Computed properties of Pb3GeO5 (P-43m)

This crystal was modelled from Sr3GeO5 (P-43m) by replacing Sr by Pb.

The geometry is from HSE06 (VASP, 520 eV cutoff) under symmetry constraints. Values from r2SCAN (VASP) and the machine-learned potential MACE-MPA-0 follow a separate relaxation.

Computing times, on virtual CPUs of a shared Intel Xeon server
Method | k-points | One run
HSE06 (VASP) | 3×3×3 | not given
r2SCAN (VASP) | 5×5×5 | not given
rSCAN (GPAW) | 5×5×5 | 3.9 min on 2 CPUs
MACE-MPA-0 | n/a | under 1 s on 1 CPU
One run is the wall time to compute the 9-atom cell from scratch, at fixed geometry with those k-points, plus any analysis of its bands, orbitals and charges, which differs between methods. Semilocal runs correct the energies, forces and stresses of HSE06 (VASP) for a coarse k-mesh, and a single run's time leaves them out.

A machine-learned potential finds that this structure, once disturbed, distorts and gains at least 73 meV per atom. Spin-orbit coupling is left out of the properties listed below, though the crystal holds Pb. The HSE06 k-mesh is coarse, which can put its gap about 0.05 eV off.

The crystal is cubic (P-43m). Its primitive cell in JSON:
{"lattice_angstrom": [[5.3551, 0.0, 0.0], [0.0, 5.3551, 0.0], [0.0, 0.0, 5.3551]], "species": ["O", "O", "O", "O", "O", "Ge", "Pb", "Pb", "Pb"], "fractional": [[0.5, 0.5, 0.5], [0.189, 0.189, 0.189], [0.189, 0.811, 0.811], [0.811, 0.811, 0.189], [0.811, 0.189, 0.811], [0.0, 0.0, 0.0], [0.0, 0.5, 0.5], [0.5, 0.0, 0.5], [0.5, 0.5, 0.0]]}

Property | Method and value
Band gap (eV) | HSE06 gives 2.46, r2SCAN gives 1.90
Formation energy (eV/atom) | HSE06 gives −1.207, r2SCAN gives −1.376, MACE-MPA-0 gives −1.389
Volume per atom (Å³) | HSE06 gives 17.06, r2SCAN gives 17.06, MACE-MPA-0 gives 17.63
Harmonic-mean electron mass (m_e) | HSE06 gives 0.235, r2SCAN gives 0.239
Harmonic-mean hole mass (m_e) | HSE06 gives 0.66, r2SCAN gives 0.72

In HSE06 the gap is indirect.

At 0 K, PBEsol in the program VASP finds it unstable, with imaginary vibration at the zone centre (down to 146i cm⁻¹).